Relaxed structures: Sn4GeSiC2

A uniaxial stress strained Sn4GeSiC2 along [100]. Positive strain is tensile. Indices refer to the conventional cell of the ordered crystal (Pm). The atoms and the rest of the lattice relaxed, so that the only stress is the imposed one.

Sn4GeSiC2 (Pm), +1.5% uniaxial strain along [100], relaxed in r2SCAN (VASP):
{"group": "Pm", "cell": {"a": 6.538, "b": 3.92, "c": 7.068, "beta": 90.67}, "sites": [["C", "1b", 0.4503, 0.5, 0.9068], ["C", "1b", 0.5351, 0.5, 0.0965], ["Ge", "1b", 0.1421, 0.5, 0.8619], ["Si", "1a", 0.0368, 0, 0.3192], ["Sn", "1a", 0.4416, 0, 0.2803], ["Sn", "1a", 0.5376, 0, 0.7195], ["Sn", "1a", 0.9775, 0, 0.6736], ["Sn", "1b", 0.8791, 0.5, 0.1422]]}

Sn4GeSiC2 (Pm), +1.5% uniaxial strain along [100], relaxed in PBEsol (VASP):
{"group": "Pm", "cell": {"a": 6.518, "b": 3.872, "c": 7.045, "beta": 90.47}, "sites": [["C", "1b", 0.4505, 0.5, 0.9076], ["C", "1b", 0.535, 0.5, 0.0972], ["Ge", "1b", 0.1446, 0.5, 0.864], ["Si", "1a", 0.0398, 0, 0.3181], ["Sn", "1a", 0.4455, 0, 0.28], ["Sn", "1a", 0.5333, 0, 0.7196], ["Sn", "1a", 0.975, 0, 0.6726], ["Sn", "1b", 0.8763, 0.5, 0.1408]]}

Sn4GeSiC2 (Pm), +3% uniaxial strain along [100], relaxed in r2SCAN (VASP):
{"group": "Pm", "cell": {"a": 6.635, "b": 3.909, "c": 7.029, "beta": 90.52}, "sites": [["C", "1b", 0.4502, 0.5, 0.9063], ["C", "1b", 0.5345, 0.5, 0.0973], ["Ge", "1b", 0.1441, 0.5, 0.8626], ["Si", "1a", 0.0377, 0, 0.318], ["Sn", "1a", 0.4397, 0, 0.2803], ["Sn", "1a", 0.5392, 0, 0.7195], ["Sn", "1a", 0.9773, 0, 0.6744], ["Sn", "1b", 0.8772, 0.5, 0.1417]]}

Sn4GeSiC2 (Pm), +3% uniaxial strain along [100], relaxed in PBEsol (VASP):
{"group": "Pm", "cell": {"a": 6.614, "b": 3.861, "c": 6.999, "beta": 90.27}, "sites": [["C", "1b", 0.4505, 0.5, 0.9073], ["C", "1b", 0.5345, 0.5, 0.0982], ["Ge", "1b", 0.1472, 0.5, 0.8648], ["Si", "1a", 0.0407, 0, 0.3162], ["Sn", "1a", 0.4433, 0, 0.2802], ["Sn", "1a", 0.5351, 0, 0.7197], ["Sn", "1a", 0.9749, 0, 0.6735], ["Sn", "1b", 0.8738, 0.5, 0.1401]]}

Sn4GeSiC2 (Pm), +4.5% uniaxial strain along [100], relaxed in r2SCAN (VASP):
{"group": "Pm", "cell": {"a": 6.732, "b": 3.898, "c": 6.989, "beta": 90.36}, "sites": [["C", "1b", 0.4505, 0.5, 0.9056], ["C", "1b", 0.5337, 0.5, 0.0982], ["Ge", "1b", 0.1465, 0.5, 0.8631], ["Si", "1a", 0.0385, 0, 0.3169], ["Sn", "1a", 0.4377, 0, 0.2803], ["Sn", "1a", 0.5406, 0, 0.7194], ["Sn", "1a", 0.9769, 0, 0.6754], ["Sn", "1b", 0.8756, 0.5, 0.1412]]}

Sn4GeSiC2 (Pm), +4.5% uniaxial strain along [100], relaxed in PBEsol (VASP):
{"group": "Pm", "cell": {"a": 6.711, "b": 3.849, "c": 6.95, "beta": 90.04}, "sites": [["C", "1b", 0.4507, 0.5, 0.9068], ["C", "1b", 0.5337, 0.5, 0.0993], ["Ge", "1b", 0.1499, 0.5, 0.8656], ["Si", "1a", 0.0414, 0, 0.3141], ["Sn", "1a", 0.441, 0, 0.2805], ["Sn", "1a", 0.5371, 0, 0.7199], ["Sn", "1a", 0.975, 0, 0.6743], ["Sn", "1b", 0.8713, 0.5, 0.1395]]}

Sn4GeSiC2 (Pm), +4.5% uniaxial strain along [100], other dimensions held, relaxed in r2SCAN (VASP):
{"group": "Pm", "cell": {"a": 6.732, "b": 3.932, "c": 7.109, "beta": 90.87}, "sites": [["C", "1b", 0.4491, 0.5, 0.9088], ["C", "1b", 0.5344, 0.5, 0.0954], ["Ge", "1b", 0.1445, 0.5, 0.8633], ["Si", "1a", 0.0376, 0, 0.3178], ["Sn", "1a", 0.439, 0, 0.2798], ["Sn", "1a", 0.539, 0, 0.7203], ["Sn", "1a", 0.9783, 0, 0.6738], ["Sn", "1b", 0.878, 0.5, 0.1409]]}

Sn4GeSiC2 (Pm), +4.5% uniaxial strain along [100], other dimensions held, relaxed in PBEsol (VASP):
{"group": "Pm", "cell": {"a": 6.711, "b": 3.885, "c": 7.091, "beta": 90.7}, "sites": [["C", "1b", 0.4492, 0.5, 0.91], ["C", "1b", 0.5346, 0.5, 0.0966], ["Ge", "1b", 0.1476, 0.5, 0.8655], ["Si", "1a", 0.0405, 0, 0.3159], ["Sn", "1a", 0.443, 0, 0.2794], ["Sn", "1a", 0.5344, 0, 0.7212], ["Sn", "1a", 0.9761, 0, 0.6724], ["Sn", "1b", 0.8745, 0.5, 0.139]]}
